Relaxed structures: MnCoPt3Pd3

A uniaxial stress strained MnCoPt3Pd3 along [001]. Positive strain is tensile. The atoms and the rest of the lattice relaxed, so that the only stress is the imposed one.

MnCoPt3Pd3 (P-4m2), -1.2% uniaxial strain along [001], spin-polarized, relaxed in PBE:
{"group": "P-4m2", "cell": {"a": 3.915, "c": 7.723}, "sites": [["Co", "1a", 0, 0, 0], ["Mn", "1d", 0, 0, 0.5], ["Pd", "1b", 0.5, 0.5, 0], ["Pd", "2g", 0, 0.5, 0.2466], ["Pt", "1c", 0.5, 0.5, 0.5], ["Pt", "2g", 0, 0.5, 0.754]]}

MnCoPt3Pd3 (P-4m2), -2.4% uniaxial strain along [001], spin-polarized, relaxed in PBE:
{"group": "P-4m2", "cell": {"a": 3.935, "c": 7.629}, "sites": [["Co", "1a", 0, 0, 0], ["Mn", "1d", 0, 0, 0.5], ["Pd", "1b", 0.5, 0.5, 0], ["Pd", "2g", 0, 0.5, 0.2465], ["Pt", "1c", 0.5, 0.5, 0.5], ["Pt", "2g", 0, 0.5, 0.7541]]}

MnCoPt3Pd3 (P-4m2), -3.6% uniaxial strain along [001], spin-polarized, relaxed in PBE:
{"group": "P-4m2", "cell": {"a": 3.955, "c": 7.536}, "sites": [["Co", "1a", 0, 0, 0], ["Mn", "1d", 0, 0, 0.5], ["Pd", "1b", 0.5, 0.5, 0], ["Pd", "2g", 0, 0.5, 0.2463], ["Pt", "1c", 0.5, 0.5, 0.5], ["Pt", "2g", 0, 0.5, 0.7542]]}

MnCoPt3Pd3 (P-4m2), -3.6% uniaxial strain along [001], other dimensions held, spin-polarized, relaxed in PBE:
{"group": "P-4m2", "cell": {"a": 3.897, "c": 7.536}, "sites": [["Co", "1a", 0, 0, 0], ["Mn", "1d", 0, 0, 0.5], ["Pd", "1b", 0.5, 0.5, 0], ["Pd", "2g", 0, 0.5, 0.2465], ["Pt", "1c", 0.5, 0.5, 0.5], ["Pt", "2g", 0, 0.5, 0.7541]]}
